Relaxed structures: CrNbO4

The amount of N in CrNbO4 was varied, by putting it in place of one O atom (next to 1 Cr and 2 Nb) in cells of 30, 12 and 6 atoms. In each cell the atoms and the lattice relaxed.

CrNbO4 (I-4m2), spin-polarized, relaxed in LDA (Quantum ESPRESSO):
{"group": "I-4m2", "cell": {"a": 3.839, "c": 9.373}, "sites": [["Cr", "2c", 0, 0.5, 0.25], ["Nb", "2b", 0, 0, 0.5], ["O", "4e", 0, 0, 0.2892], ["O", "4f", 0, 0.5, 0.0414]]}

CrNbO4 (I-4m2), spin-polarized, relaxed in SCAN (VASP):
{"group": "I-4m2", "cell": {"a": 3.914, "c": 9.539}, "sites": [["Cr", "2c", 0, 0.5, 0.25], ["Nb", "2b", 0, 0, 0.5], ["O", "4e", 0, 0, 0.2905], ["O", "4f", 0, 0.5, 0.0409]]}

N substituting for O (next to 1 Cr and 2 Nb) in CrNbO4 (I-4m2), 5% N, spin-polarized, relaxed in r2SCAN (VASP):
30
Lattice="-1.9352 5.8247 -4.7663 5.8043 1.9411 4.7663 1.9352 -5.8247 -4.7663" pbc="T T T"
Cr 1.94 0.005 -7.155
O 0.003 0.007 -6.776
O 1.945 -3.93 -5.158
O 1.945 0.046 -5.165
Nb 3.871 0.034 -4.754
Nb -0.002 3.848 -4.754
O 3.841 -1.94 -4.378
O 3.883 1.921 -4.356
O -0.013 1.962 -4.356
O 3.87 -3.883 -2.782
O 0.006 0.011 -2.764
O 3.863 -0.009 -2.762
O 0.006 3.891 -2.762
O 3.863 3.871 -2.764
Cr 3.865 -1.947 -2.388
Cr -0.009 1.933 -2.384
Cr 3.878 1.95 -2.384
O 1.928 -1.945 -1.992
O 5.802 -1.949 -2.01
O 1.935 1.941 -1.996
O 1.941 5.828 -1.992
O 3.86 -1.988 -0.398
O 3.86 1.988 -0.392
O 3.869 5.824 -0.371
Nb 5.801 -1.869 0
Nb 1.935 1.941 -0.002
Nb 5.808 1.868 0
O 1.963 -0.002 0.388
N 5.804 0 0.368
Cr 5.804 0 2.365

N substituting for O (next to 1 Cr and 2 Nb) in CrNbO4 (I-4m2), 5% N, spin-polarized, relaxed in PBEsol (VASP):
30
Lattice="-1.9253 5.7916 -4.7561 5.7744 1.93 4.7561 1.9253 -5.7916 -4.7561" pbc="T T T"
Cr 1.924 0.005 -7.14
O 0.001 0.006 -6.764
O 1.934 -3.904 -5.158
O 1.934 0.047 -5.168
Nb 3.852 0.029 -4.751
Nb -0.003 3.832 -4.751
O 3.825 -1.927 -4.358
O -0.014 1.949 -4.331
O 3.864 1.911 -4.331
O 3.85 -3.861 -2.771
O 0.007 0.019 -2.756
O 3.842 -0.012 -2.754
O 3.843 3.842 -2.756
O 0.007 3.872 -2.754
Cr 3.851 -1.936 -2.384
Cr -0.01 1.931 -2.377
Cr 3.86 1.93 -2.377
O 1.92 -1.934 -1.992
O 5.774 -1.937 -2.007
O 1.925 1.93 -1.993
O 1.929 5.795 -1.992
O 3.841 -1.978 -0.412
O 3.84 1.973 -0.402
O 3.849 5.791 -0.383
Nb 5.771 -1.866 0.004
Nb 1.925 1.93 -0.003
Nb 5.778 1.865 0.004
O 1.95 -0.004 0.398
N 5.775 0 0.39
Cr 5.775 0 2.347

N substituting for O (next to 1 Cr and 2 Nb) in CrNbO4 (I-4m2), 12.5% N, spin-polarized, relaxed in r2SCAN (VASP):
12
Lattice="-1.9148 -1.9201 -4.8501 1.9148 1.9201 -4.8501 3.8299 -3.8404 0" pbc="T T T"
O 1.906 -1.93 -7.653
O 3.837 -3.827 -6.889
O 1.915 -3.84 -5.299
O 1.915 0 -5.286
Nb -0.005 -3.797 -4.849
Nb 0.005 -0.043 -4.849
N 0 -1.92 -4.408
O 3.83 -1.92 -4.379
O 3.839 -3.831 -2.803
Cr 0 -1.92 -2.464
Cr 3.83 -1.92 -2.435
O 1.908 -1.933 -2.039

N substituting for O (next to 1 Cr and 2 Nb) in CrNbO4 (I-4m2), 12.5% N, spin-polarized, relaxed in PBEsol (VASP):
12
Lattice="-1.9032 -1.9097 -4.8481 1.9032 1.9097 -4.8481 3.8061 -3.8192 0" pbc="T T T"
O 1.898 -1.923 -7.655
O 3.815 -3.809 -6.884
O 1.903 -3.819 -5.312
O 1.903 0 -5.296
Nb -0.006 -3.78 -4.847
Nb 0.006 -0.039 -4.847
N 0 -1.91 -4.381
O 3.806 -1.91 -4.362
O 3.811 -3.806 -2.807
Cr 0 -1.91 -2.471
Cr 3.806 -1.91 -2.432
O 1.895 -1.919 -2.036

N substituting for O (next to 1 Cr and 2 Nb) in CrNbO4 (I-4m2), 25% N, spin-polarized, relaxed in r2SCAN (VASP):
6
Lattice="0 -3.9618 0 -3.775 0 0 1.8875 -1.9809 -4.8454" pbc="T T T"
Nb 0 -3.962 -4.813
N 0 -1.981 -4.338
O 0 -3.962 -2.819
Cr 0 -1.981 -2.546
O -1.888 -1.981 -2.018
O 0 -1.981 -0.425

N substituting for O (next to 1 Cr and 2 Nb) in CrNbO4 (I-4m2), 25% N, spin-polarized, relaxed in PBEsol (VASP):
6
Lattice="0 -3.8118 0 -3.7574 0 0 1.8787 -1.9059 -4.9174" pbc="T T T"
N 0 -1.906 -4.357
O 0 -3.812 -2.832
Cr 0 -1.906 -2.545
O -1.879 -1.906 -2.069
O 0 -1.906 -0.49
Nb -1.879 -1.906 -0.001

N substituting for O (next to 1 Cr and 2 Nb) in CrNbO4 (I-4m2), 25% N, spin-polarized, relaxed in LDA (Quantum ESPRESSO):
6
Lattice="0 -3.7663 0 -3.7311 0 0 1.8656 -1.8832 -4.8913" pbc="T T T"
N 0 -1.883 -4.329
O 0 -3.766 -2.8
Cr 0 -1.883 -2.522
O -1.866 -1.883 -2.065
O 0 -1.883 -0.507
Nb -1.866 -1.883 -0.006

N substituting for O (next to 1 Cr and 2 Nb) in CrNbO4 (I-4m2), 25% N, spin-polarized, relaxed in SCAN (VASP):
6
Lattice="0 -3.9699 0 -3.7956 0 0 1.8978 -1.9849 -4.8701" pbc="T T T"
Nb 0 -3.97 -4.841
N 0 -1.985 -4.342
O 0 -3.97 -2.819
Cr 0 -1.985 -2.554
O -1.898 -1.985 -2.04
O 0 -1.985 -0.45
